Relaxed structures: Hg2Zn2STe3

One point defect at a time was put into Hg2Zn2STe3: Te vacancy (site 2 of 3); S-on-Te antisite (site 2 of 3). The perfect cell has 32 atoms. Its lattice was held, and the atoms relaxed.

A neutral Te vacancy (site 2 of 3) in Hg2Zn2STe3 (Pm), 32-atom cell, relaxed in PBEsol (VASP):
31
Lattice="5.0764 0 7.094 -2.4852 8.6389 7.0459 -2.4852 -8.6389 7.0459" pbc="T T T"
Hg -0.943 -1.483 3.136
Hg -0.943 1.483 3.136
Te -1.075 -2.094 5.928
Te -1.075 2.094 5.928
Te 2.494 0 6.136
Te -1.213 -6.659 6.449
Te -1.213 6.659 6.449
Zn 1.247 -2.14 7.18
Zn 1.247 2.14 7.18
Hg 4.798 0 7.864
S 1.193 -2.045 9.57
S 1.193 2.045 9.57
S 1.233 -6.558 9.714
Te -2.464 -4.4 9.717
Te -2.39 0 9.733
Te -2.464 4.4 9.717
S 1.233 6.558 9.714
Zn 0.194 0 10.306
Zn -0.075 -3.738 10.586
Zn -0.075 3.738 10.586
Te -0.076 0 13.095
Te -0.118 -4.218 13.231
Te -0.118 4.218 13.231
Hg 2.562 -4.241 13.995
Hg 2.562 4.241 13.995
Hg 2.494 0 14.088
Zn -1.171 -2.045 14.403
Zn -1.171 2.045 14.403
Zn -1.639 0 17.628
Hg 1.141 -2.18 17.758
Hg 1.141 2.18 17.758

A neutral S-on-Te antisite (site 2 of 3) in Hg2Zn2STe3 (Pm), 32-atom cell, relaxed in PBEsol (VASP):
32
Lattice="5.0764 0 7.094 -2.4852 8.6389 7.0459 -2.4852 -8.6389 7.0459" pbc="T T T"
S 0.198 0 2.7
Te -1.034 -2.097 6.162
Te 2.452 0 6.166
Te -1.034 2.097 6.162
Zn 1.346 -2.142 7.31
Hg 4.996 0 7.25
Zn 1.346 2.142 7.31
S 1.135 -6.483 9.688
Te -2.342 -4.269 9.71
S 1.296 -2.126 9.695
S 1.296 2.126 9.695
Te -2.342 4.269 9.71
S 1.135 6.483 9.688
Te -2.331 0 9.779
Zn 0.21 -4.282 10.457
Hg 3.846 -2.061 10.468
Zn 0.256 0 10.451
Hg 3.846 2.061 10.468
Zn 0.21 4.282 10.457
Te -0.079 -4.314 13.191
Te -0.085 0 13.195
Te -0.079 4.314 13.191
Te -3.601 -2.149 13.304
Te -3.601 2.149 13.304
Hg 2.52 -4.24 14.042
Hg 2.52 4.24 14.042
Hg 2.473 0 14.146
Zn -1.176 -2.164 14.341
Zn -1.176 2.164 14.341
Zn -2.51 0 17.483
Hg 1.081 -2.137 17.627
Hg 1.081 2.137 17.627
